Relaxed structures: Rh2CuGe

In Rh2CuGe, every Cu atom was replaced by Ti, Ag or Au. Each began in the structure of Rh2CuGe, and the atoms and the lattice relaxed within its symmetry.

Rh2CuGe (Fm-3m), relaxed in r2SCAN (our DFT code):
{"group": "Fm-3m", "cell": {"a": 5.932}, "sites": [["Cu", "4a", 0, 0, 0], ["Ge", "4b", 0, 0, 0.5], ["Rh", "8c", 0.25, 0.25, 0.25]]}

Rh2CuGe (Fm-3m), relaxed in PBEsol (GPAW):
{"group": "Fm-3m", "cell": {"a": 5.929}, "sites": [["Cu", "4a", 0, 0, 0], ["Ge", "4b", 0, 0, 0.5], ["Rh", "8c", 0.25, 0.25, 0.25]]}

Rh2CuGe (Fm-3m), relaxed in PBEsol+SOC (our DFT code):
{"group": "Fm-3m", "cell": {"a": 5.911}, "sites": [["Cu", "4a", 0, 0, 0], ["Ge", "4b", 0, 0, 0.5], ["Rh", "8c", 0.25, 0.25, 0.25]]}

Rh2CuGe (Fm-3m), relaxed in vdW-DF3-opt2 (Quantum ESPRESSO):
{"group": "Fm-3m", "cell": {"a": 5.947}, "sites": [["Cu", "4a", 0, 0, 0], ["Ge", "4b", 0, 0, 0.5], ["Rh", "8c", 0.25, 0.25, 0.25]]}

Rh2CuGe (Fm-3m), relaxed in rSCAN (VASP):
{"group": "Fm-3m", "cell": {"a": 5.936}, "sites": [["Cu", "4a", 0, 0, 0], ["Ge", "4b", 0, 0, 0.5], ["Rh", "8c", 0.25, 0.25, 0.25]]}

Rh2CuGe (Fm-3m), relaxed in HSE06 (our DFT code):
{"group": "Fm-3m", "cell": {"a": 5.921}, "sites": [["Cu", "4a", 0, 0, 0], ["Ge", "4b", 0, 0, 0.5], ["Rh", "8c", 0.25, 0.25, 0.25]]}

Rh2TiGe (Fm-3m), unstable to distortion according to a learned potential, relaxed in r2SCAN (our DFT code):
{"group": "Fm-3m", "cell": {"a": 6.106}, "sites": [["Ge", "4b", 0, 0, 0.5], ["Rh", "8c", 0.25, 0.25, 0.25], ["Ti", "4a", 0, 0, 0]]}

Rh2TiGe (Fm-3m), unstable to distortion according to a learned potential, relaxed in PBEsol (GPAW):
{"group": "Fm-3m", "cell": {"a": 6.091}, "sites": [["Ge", "4b", 0, 0, 0.5], ["Rh", "8c", 0.25, 0.25, 0.25], ["Ti", "4a", 0, 0, 0]]}

Rh2TiGe (Fm-3m), unstable to distortion according to a learned potential, relaxed in PBEsol+SOC (our DFT code):
{"group": "Fm-3m", "cell": {"a": 6.077}, "sites": [["Ge", "4b", 0, 0, 0.5], ["Rh", "8c", 0.25, 0.25, 0.25], ["Ti", "4a", 0, 0, 0]]}

Rh2TiGe (Fm-3m), unstable to distortion according to a learned potential, relaxed in vdW-DF3-opt2 (Quantum ESPRESSO):
{"group": "Fm-3m", "cell": {"a": 6.111}, "sites": [["Ge", "4b", 0, 0, 0.5], ["Rh", "8c", 0.25, 0.25, 0.25], ["Ti", "4a", 0, 0, 0]]}

Rh2TiGe (Fm-3m), unstable to distortion according to a learned potential, relaxed in rSCAN (VASP):
{"group": "Fm-3m", "cell": {"a": 6.109}, "sites": [["Ge", "4b", 0, 0, 0.5], ["Rh", "8c", 0.25, 0.25, 0.25], ["Ti", "4a", 0, 0, 0]]}

Rh2TiGe (Fm-3m), unstable to distortion according to a learned potential, relaxed in HSE06 (our DFT code):
{"group": "Fm-3m", "cell": {"a": 6.084}, "sites": [["Ge", "4b", 0, 0, 0.5], ["Rh", "8c", 0.25, 0.25, 0.25], ["Ti", "4a", 0, 0, 0]]}

Rh2AgGe (Fm-3m), relaxed in PBEsol (GPAW):
{"group": "Fm-3m", "cell": {"a": 6.126}, "sites": [["Ag", "4a", 0, 0, 0], ["Ge", "4b", 0, 0, 0.5], ["Rh", "8c", 0.25, 0.25, 0.25]]}

Rh2AgGe (Fm-3m), relaxed in PBEsol+SOC (our DFT code):
{"group": "Fm-3m", "cell": {"a": 6.112}, "sites": [["Ag", "4a", 0, 0, 0], ["Ge", "4b", 0, 0, 0.5], ["Rh", "8c", 0.25, 0.25, 0.25]]}

Rh2AgGe (Fm-3m), relaxed in vdW-DF3-opt2 (Quantum ESPRESSO):
{"group": "Fm-3m", "cell": {"a": 6.159}, "sites": [["Ag", "4a", 0, 0, 0], ["Ge", "4b", 0, 0, 0.5], ["Rh", "8c", 0.25, 0.25, 0.25]]}

Rh2AgGe (Fm-3m), relaxed in rSCAN (VASP):
{"group": "Fm-3m", "cell": {"a": 6.148}, "sites": [["Ag", "4a", 0, 0, 0], ["Ge", "4b", 0, 0, 0.5], ["Rh", "8c", 0.25, 0.25, 0.25]]}

Rh2AgGe (Fm-3m), relaxed in HSE06 (our DFT code):
{"group": "Fm-3m", "cell": {"a": 6.126}, "sites": [["Ag", "4a", 0, 0, 0], ["Ge", "4b", 0, 0, 0.5], ["Rh", "8c", 0.25, 0.25, 0.25]]}

Rh2AuGe (Fm-3m), unstable to distortion according to a learned potential, relaxed in PBEsol (GPAW):
{"group": "Fm-3m", "cell": {"a": 6.187}, "sites": [["Au", "4a", 0, 0, 0], ["Ge", "4b", 0, 0, 0.5], ["Rh", "8c", 0.25, 0.25, 0.25]]}

Rh2AuGe (Fm-3m), unstable to distortion according to a learned potential, relaxed in PBEsol+SOC (our DFT code):
{"group": "Fm-3m", "cell": {"a": 6.158}, "sites": [["Au", "4a", 0, 0, 0], ["Ge", "4b", 0, 0, 0.5], ["Rh", "8c", 0.25, 0.25, 0.25]]}

Rh2AuGe (Fm-3m), unstable to distortion according to a learned potential, relaxed in vdW-DF3-opt2 (Quantum ESPRESSO):
{"group": "Fm-3m", "cell": {"a": 6.208}, "sites": [["Au", "4a", 0, 0, 0], ["Ge", "4b", 0, 0, 0.5], ["Rh", "8c", 0.25, 0.25, 0.25]]}

Rh2AuGe (Fm-3m), unstable to distortion according to a learned potential, relaxed in rSCAN (VASP):
{"group": "Fm-3m", "cell": {"a": 6.197}, "sites": [["Au", "4a", 0, 0, 0], ["Ge", "4b", 0, 0, 0.5], ["Rh", "8c", 0.25, 0.25, 0.25]]}

Rh2AuGe (Fm-3m), unstable to distortion according to a learned potential, relaxed in HSE06 (our DFT code):
{"group": "Fm-3m", "cell": {"a": 6.166}, "sites": [["Au", "4a", 0, 0, 0], ["Ge", "4b", 0, 0, 0.5], ["Rh", "8c", 0.25, 0.25, 0.25]]}

Rh2AuGe (Fm-3m), held on the lattice of Rh2CuGe, relaxed in r2SCAN (our DFT code):
{"group": "Fm-3m", "cell": {"a": 5.932}, "sites": [["Au", "4a", 0, 0, 0], ["Ge", "4b", 0, 0, 0.5], ["Rh", "8c", 0.25, 0.25, 0.25]]}

Rh2AuGe (Fm-3m), held on the lattice of Rh2CuGe, relaxed in PBEsol (GPAW):
{"group": "Fm-3m", "cell": {"a": 5.929}, "sites": [["Au", "4a", 0, 0, 0], ["Ge", "4b", 0, 0, 0.5], ["Rh", "8c", 0.25, 0.25, 0.25]]}

Rh2AuGe (Fm-3m), held on the lattice of Rh2CuGe, relaxed in PBEsol+SOC (our DFT code):
{"group": "Fm-3m", "cell": {"a": 5.911}, "sites": [["Au", "4a", 0, 0, 0], ["Ge", "4b", 0, 0, 0.5], ["Rh", "8c", 0.25, 0.25, 0.25]]}

Rh2AuGe (Fm-3m), held on the lattice of Rh2CuGe, relaxed in vdW-DF3-opt2 (Quantum ESPRESSO):
{"group": "Fm-3m", "cell": {"a": 5.947}, "sites": [["Au", "4a", 0, 0, 0], ["Ge", "4b", 0, 0, 0.5], ["Rh", "8c", 0.25, 0.25, 0.25]]}

Rh2AuGe (Fm-3m), held on the lattice of Rh2CuGe, relaxed in rSCAN (VASP):
{"group": "Fm-3m", "cell": {"a": 5.936}, "sites": [["Au", "4a", 0, 0, 0], ["Ge", "4b", 0, 0, 0.5], ["Rh", "8c", 0.25, 0.25, 0.25]]}

Rh2AuGe (Fm-3m), held on the lattice of Rh2CuGe, relaxed in HSE06 (our DFT code):
{"group": "Fm-3m", "cell": {"a": 5.921}, "sites": [["Au", "4a", 0, 0, 0], ["Ge", "4b", 0, 0, 0.5], ["Rh", "8c", 0.25, 0.25, 0.25]]}
